HfTiSe4 (P21/m)

HfTiSe4 was derived from HfTiO4 (P21/m; itself made from HfO2 by substitution) by replacing O by Se.

VASP relaxed the cell in PBEsol, with PBE PAW potentials (Ti_sv, Se, Hf_pv), a 520 eV cutoff, Gaussian smearing of 0.02 eV. That geometry also served for the hybrid HSEsol (our DFT code). A copy was also relaxed with PBEsol+U+D3(BJ)-ATM (our DFT code; an effective U of 3 eV on Ti d (orthogonalised atomic orbitals)).

Computing times, on virtual CPUs of a shared Intel Xeon (Granite Rapids) server
Method | k-points | One run
PBEsol (VASP) | 4×6×3 | not given
PBEsol+U+D3(BJ)-ATM (our DFT code) | 4×6×3 | 2.8 min on 1 CPU
HSEsol (our DFT code) | 2×4×2 | 7.2 min on 2 CPUs
One run is the wall time to compute the 12-atom cell from scratch, at fixed geometry with those k-points, plus any analysis of its bands, orbitals and charges, which differs between methods.

The cell's proportions changed by 24% as it relaxed. The HSEsol k-mesh misses a band edge, which was reached by a step of 0.11 eV along the PBEsol bands.

The crystal is monoclinic (P21/m). Its primitive cell in POSCAR format:
HfTiSe4
1.0
7.152 0 -0.1072
0 3.776 0
-2.3926 0 9.3875
Se Ti Hf
8 2 2
Direct
0.4236 0.75 0.8517
0.5764 0.25 0.1483
0.8167 0.25 0.8929
0.6672 0.75 0.602
0.9135 0.75 0.36
0.0865 0.25 0.64
0.3328 0.25 0.398
0.1833 0.75 0.1071
0.453 0.25 0.6794
0.547 0.75 0.3206
0.0443 0.75 0.819
0.9557 0.25 0.181

Property | Method and value
Band gap (eV) | PBEsol gives 0.21, HSEsol gives 0.80, PBEsol+U+D3(BJ)-ATM gives 0.35
Formation energy (eV/atom) | PBEsol gives −1.126
Volume per atom (Å³) | PBEsol gives 21.05, PBEsol+U+D3(BJ)-ATM gives 20.54
Bulk modulus (GPa) | PBEsol gives 71

The PBEsol gap is so narrow that the bands may be crossed or inverted. The machine-learned potential MACE-MPA-0 disagrees on the bulk modulus, giving 49 GPa. Local-orbital PBE in the program CP2K has no result, as it relaxes the crystal to another structure. r2SCAN in our DFT code has no result, as it relaxes the crystal to another structure.

At 0 K, PBEsol finds no imaginary vibration at the zone centre.